Relaxed structures: CdHg3S2Te2

In CdHg3S2Te2, every Cd atom was replaced by Mg, Zn or Pb. Each began in the structure of CdHg3S2Te2, and the atoms and the lattice relaxed within its symmetry.

CdHg3S2Te2 (R3m), relaxed in vdW-DF2 (VASP):
{"group": "R3m", "cell": {"a": 4.62, "c": 45.266}, "sites": [["Cd", "3a", 0, 0, 0.2501], ["Hg", "3a", 0, 0, 0.0073], ["Hg", "3a", 0, 0, 0.4919], ["Hg", "3a", 0, 0, 0.75], ["S", "3a", 0, 0, 0.4332], ["S", "3a", 0, 0, 0.6907], ["Te", "3a", 0, 0, 0.1853], ["Te", "3a", 0, 0, 0.9415]]}

CdHg3S2Te2 (R3m), relaxed in r2SCAN+rVV10 (our DFT code):
{"group": "R3m", "cell": {"a": 4.389, "c": 43.093}, "sites": [["Cd", "3a", 0, 0, 0.2497], ["Hg", "3a", 0, 0, 0.0078], ["Hg", "3a", 0, 0, 0.4915], ["Hg", "3a", 0, 0, 0.7504], ["S", "3a", 0, 0, 0.4328], ["S", "3a", 0, 0, 0.6908], ["Te", "3a", 0, 0, 0.1847], ["Te", "3a", 0, 0, 0.9422]]}

CdHg3S2Te2 (R3m), relaxed in HISS (our DFT code):
{"group": "R3m", "cell": {"a": 4.385, "c": 43.02}, "sites": [["Cd", "3a", 0, 0, 0.2496], ["Hg", "3a", 0, 0, 0.0071], ["Hg", "3a", 0, 0, 0.4922], ["Hg", "3a", 0, 0, 0.7502], ["S", "3a", 0, 0, 0.4333], ["S", "3a", 0, 0, 0.6909], ["Te", "3a", 0, 0, 0.1846], ["Te", "3a", 0, 0, 0.9421]]}

MgHg3S2Te2 (R3m), relaxed in r2SCAN (our DFT code):
{"group": "R3m", "cell": {"a": 4.401, "c": 43.137}, "sites": [["Hg", "3a", 0, 0, 0.2498], ["Hg", "3a", 0, 0, 0.5079], ["Hg", "3a", 0, 0, 0.9932], ["Mg", "3a", 0, 0, 0.7494], ["S", "3a", 0, 0, 0.3096], ["S", "3a", 0, 0, 0.5668], ["Te", "3a", 0, 0, 0.0591], ["Te", "3a", 0, 0, 0.8143]]}

MgHg3S2Te2 (R3m), relaxed in PBEsol (our DFT code):
{"group": "R3m", "cell": {"a": 4.355, "c": 43.001}, "sites": [["Hg", "3a", 0, 0, 0.0072], ["Hg", "3a", 0, 0, 0.4915], ["Hg", "3a", 0, 0, 0.7501], ["Mg", "3a", 0, 0, 0.2504], ["S", "3a", 0, 0, 0.4331], ["S", "3a", 0, 0, 0.6907], ["Te", "3a", 0, 0, 0.1854], ["Te", "3a", 0, 0, 0.9415]]}

MgHg3S2Te2 (R3m), relaxed in LDA (VASP):
{"group": "R3m", "cell": {"a": 4.32, "c": 42.627}, "sites": [["Hg", "3a", 0, 0, 0.0071], ["Hg", "3a", 0, 0, 0.4916], ["Hg", "3a", 0, 0, 0.7502], ["Mg", "3a", 0, 0, 0.2505], ["S", "3a", 0, 0, 0.433], ["S", "3a", 0, 0, 0.6906], ["Te", "3a", 0, 0, 0.1855], ["Te", "3a", 0, 0, 0.9415]]}

MgHg3S2Te2 (R3m), relaxed in vdW-DF2 (VASP):
{"group": "R3m", "cell": {"a": 4.587, "c": 44.737}, "sites": [["Hg", "3a", 0, 0, 0.25], ["Hg", "3a", 0, 0, 0.507], ["Hg", "3a", 0, 0, 0.9943], ["Mg", "3a", 0, 0, 0.7486], ["S", "3a", 0, 0, 0.31], ["S", "3a", 0, 0, 0.5663], ["Te", "3a", 0, 0, 0.061], ["Te", "3a", 0, 0, 0.8127]]}

MgHg3S2Te2 (R3m), relaxed in r2SCAN+rVV10 (our DFT code):
{"group": "R3m", "cell": {"a": 4.375, "c": 42.895}, "sites": [["Hg", "3a", 0, 0, 0.2496], ["Hg", "3a", 0, 0, 0.5081], ["Hg", "3a", 0, 0, 0.9929], ["Mg", "3a", 0, 0, 0.7494], ["S", "3a", 0, 0, 0.3095], ["S", "3a", 0, 0, 0.5671], ["Te", "3a", 0, 0, 0.0589], ["Te", "3a", 0, 0, 0.8144]]}

MgHg3S2Te2 (R3m), relaxed in HISS (our DFT code):
{"group": "R3m", "cell": {"a": 4.366, "c": 42.898}, "sites": [["Hg", "3a", 0, 0, 0.0066], ["Hg", "3a", 0, 0, 0.4924], ["Hg", "3a", 0, 0, 0.7501], ["Mg", "3a", 0, 0, 0.2502], ["S", "3a", 0, 0, 0.4334], ["S", "3a", 0, 0, 0.6906], ["Te", "3a", 0, 0, 0.1854], ["Te", "3a", 0, 0, 0.9413]]}

ZnHg3S2Te2 (R3m), relaxed in PBEsol (our DFT code):
{"group": "R3m", "cell": {"a": 4.297, "c": 42.25}, "sites": [["Hg", "3a", 0, 0, 0.25], ["Hg", "3a", 0, 0, 0.5064], ["Hg", "3a", 0, 0, 0.9953], ["S", "3a", 0, 0, 0.3104], ["S", "3a", 0, 0, 0.5656], ["Te", "3a", 0, 0, 0.0621], ["Te", "3a", 0, 0, 0.8111], ["Zn", "3a", 0, 0, 0.749]]}

ZnHg3S2Te2 (R3m), relaxed in LDA (VASP):
{"group": "R3m", "cell": {"a": 4.262, "c": 41.902}, "sites": [["Hg", "3a", 0, 0, 0.0046], ["Hg", "3a", 0, 0, 0.4937], ["Hg", "3a", 0, 0, 0.75], ["S", "3a", 0, 0, 0.4343], ["S", "3a", 0, 0, 0.6895], ["Te", "3a", 0, 0, 0.1891], ["Te", "3a", 0, 0, 0.9378], ["Zn", "3a", 0, 0, 0.2511]]}

ZnHg3S2Te2 (R3m), relaxed in vdW-DF2 (VASP):
{"group": "R3m", "cell": {"a": 4.535, "c": 44.555}, "sites": [["Hg", "3a", 0, 0, 0.0044], ["Hg", "3a", 0, 0, 0.4939], ["Hg", "3a", 0, 0, 0.7497], ["S", "3a", 0, 0, 0.4345], ["S", "3a", 0, 0, 0.6896], ["Te", "3a", 0, 0, 0.1892], ["Te", "3a", 0, 0, 0.9376], ["Zn", "3a", 0, 0, 0.2511]]}

ZnHg3S2Te2 (R3m), relaxed in r2SCAN+rVV10 (our DFT code):
{"group": "R3m", "cell": {"a": 4.312, "c": 42.307}, "sites": [["Hg", "3a", 0, 0, 0.2499], ["Hg", "3a", 0, 0, 0.5063], ["Hg", "3a", 0, 0, 0.9954], ["S", "3a", 0, 0, 0.3105], ["S", "3a", 0, 0, 0.5658], ["Te", "3a", 0, 0, 0.0622], ["Te", "3a", 0, 0, 0.811], ["Zn", "3a", 0, 0, 0.749]]}

ZnHg3S2Te2 (R3m), relaxed in HISS (our DFT code):
{"group": "R3m", "cell": {"a": 4.314, "c": 42.214}, "sites": [["Hg", "3a", 0, 0, 0.25], ["Hg", "3a", 0, 0, 0.5058], ["Hg", "3a", 0, 0, 0.9956], ["S", "3a", 0, 0, 0.3104], ["S", "3a", 0, 0, 0.5655], ["Te", "3a", 0, 0, 0.0619], ["Te", "3a", 0, 0, 0.8115], ["Zn", "3a", 0, 0, 0.7493]]}

PbHg3S2Te2 (R3m), unstable to distortion according to a learned potential, relaxed in PBEsol (our DFT code):
{"group": "R3m", "cell": {"a": 4.328, "c": 46.944}, "sites": [["Hg", "3a", 0, 0, 0.25], ["Hg", "3a", 0, 0, 0.5157], ["Hg", "3a", 0, 0, 0.9849], ["Pb", "3a", 0, 0, 0.7505], ["S", "3a", 0, 0, 0.3067], ["S", "3a", 0, 0, 0.5704], ["Te", "3a", 0, 0, 0.048], ["Te", "3a", 0, 0, 0.8238]]}

PbHg3S2Te2 (R3m), unstable to distortion according to a learned potential, relaxed in LDA (VASP):
{"group": "R3m", "cell": {"a": 4.294, "c": 46.495}, "sites": [["Hg", "3a", 0, 0, 0.0148], ["Hg", "3a", 0, 0, 0.4843], ["Hg", "3a", 0, 0, 0.7499], ["Pb", "3a", 0, 0, 0.2492], ["S", "3a", 0, 0, 0.4297], ["S", "3a", 0, 0, 0.6934], ["Te", "3a", 0, 0, 0.1765], ["Te", "3a", 0, 0, 0.9522]]}

PbHg3S2Te2 (R3m), unstable to distortion according to a learned potential, relaxed in vdW-DF2 (VASP):
{"group": "R3m", "cell": {"a": 4.582, "c": 49.192}, "sites": [["Hg", "3a", 0, 0, 0.0147], ["Hg", "3a", 0, 0, 0.4854], ["Hg", "3a", 0, 0, 0.75], ["Pb", "3a", 0, 0, 0.2497], ["S", "3a", 0, 0, 0.4299], ["S", "3a", 0, 0, 0.6928], ["Te", "3a", 0, 0, 0.1771], ["Te", "3a", 0, 0, 0.9505]]}

PbHg3S2Te2 (R3m), unstable to distortion according to a learned potential, relaxed in r2SCAN+rVV10 (our DFT code):
{"group": "R3m", "cell": {"a": 4.345, "c": 47.109}, "sites": [["Hg", "3a", 0, 0, 0.2497], ["Hg", "3a", 0, 0, 0.5162], ["Hg", "3a", 0, 0, 0.984], ["Pb", "3a", 0, 0, 0.7501], ["S", "3a", 0, 0, 0.3068], ["S", "3a", 0, 0, 0.5711], ["Te", "3a", 0, 0, 0.0477], ["Te", "3a", 0, 0, 0.8244]]}

PbHg3S2Te2 (R3m), unstable to distortion according to a learned potential, relaxed in HISS (our DFT code):
{"group": "R3m", "cell": {"a": 4.352, "c": 46.882}, "sites": [["Hg", "3a", 0, 0, 0.0148], ["Hg", "3a", 0, 0, 0.4854], ["Hg", "3a", 0, 0, 0.7503], ["Pb", "3a", 0, 0, 0.2496], ["S", "3a", 0, 0, 0.4294], ["S", "3a", 0, 0, 0.6932], ["Te", "3a", 0, 0, 0.1756], ["Te", "3a", 0, 0, 0.9518]]}

ZnHg3S2Te2 (R3m), held on the lattice of CdHg3S2Te2, relaxed in r2SCAN (our DFT code):
{"group": "R3m", "cell": {"a": 4.418, "c": 43.356}, "sites": [["Hg", "3a", 0, 0, 0.0044], ["Hg", "3a", 0, 0, 0.4941], ["Hg", "3a", 0, 0, 0.7498], ["S", "3a", 0, 0, 0.4349], ["S", "3a", 0, 0, 0.6898], ["Te", "3a", 0, 0, 0.1887], ["Te", "3a", 0, 0, 0.9376], ["Zn", "3a", 0, 0, 0.2507]]}

ZnHg3S2Te2 (R3m), held on the lattice of CdHg3S2Te2, relaxed in PBEsol (our DFT code):
{"group": "R3m", "cell": {"a": 4.369, "c": 43.065}, "sites": [["Hg", "3a", 0, 0, 0.2502], ["Hg", "3a", 0, 0, 0.5061], ["Hg", "3a", 0, 0, 0.9955], ["S", "3a", 0, 0, 0.3102], ["S", "3a", 0, 0, 0.5651], ["Te", "3a", 0, 0, 0.0622], ["Te", "3a", 0, 0, 0.8113], ["Zn", "3a", 0, 0, 0.7493]]}

ZnHg3S2Te2 (R3m), held on the lattice of CdHg3S2Te2, relaxed in LDA (VASP):
{"group": "R3m", "cell": {"a": 4.334, "c": 42.681}, "sites": [["Hg", "3a", 0, 0, 0.2501], ["Hg", "3a", 0, 0, 0.506], ["Hg", "3a", 0, 0, 0.9956], ["S", "3a", 0, 0, 0.3103], ["S", "3a", 0, 0, 0.5652], ["Te", "3a", 0, 0, 0.0623], ["Te", "3a", 0, 0, 0.8112], ["Zn", "3a", 0, 0, 0.7492]]}

ZnHg3S2Te2 (R3m), held on the lattice of CdHg3S2Te2, relaxed in vdW-DF2 (VASP):
{"group": "R3m", "cell": {"a": 4.62, "c": 45.264}, "sites": [["Hg", "3a", 0, 0, 0.0044], ["Hg", "3a", 0, 0, 0.4941], ["Hg", "3a", 0, 0, 0.7496], ["S", "3a", 0, 0, 0.4348], ["S", "3a", 0, 0, 0.6897], ["Te", "3a", 0, 0, 0.189], ["Te", "3a", 0, 0, 0.9375], ["Zn", "3a", 0, 0, 0.2509]]}

ZnHg3S2Te2 (R3m), held on the lattice of CdHg3S2Te2, relaxed in r2SCAN+rVV10 (our DFT code):
{"group": "R3m", "cell": {"a": 4.389, "c": 43.097}, "sites": [["Hg", "3a", 0, 0, 0.2501], ["Hg", "3a", 0, 0, 0.506], ["Hg", "3a", 0, 0, 0.9955], ["S", "3a", 0, 0, 0.3103], ["S", "3a", 0, 0, 0.5653], ["Te", "3a", 0, 0, 0.0623], ["Te", "3a", 0, 0, 0.8113], ["Zn", "3a", 0, 0, 0.7493]]}

ZnHg3S2Te2 (R3m), held on the lattice of CdHg3S2Te2, relaxed in HISS (our DFT code):
{"group": "R3m", "cell": {"a": 4.386, "c": 43.013}, "sites": [["Hg", "3a", 0, 0, 0.0042], ["Hg", "3a", 0, 0, 0.4944], ["Hg", "3a", 0, 0, 0.7499], ["S", "3a", 0, 0, 0.4349], ["S", "3a", 0, 0, 0.6898], ["Te", "3a", 0, 0, 0.1883], ["Te", "3a", 0, 0, 0.9381], ["Zn", "3a", 0, 0, 0.2505]]}
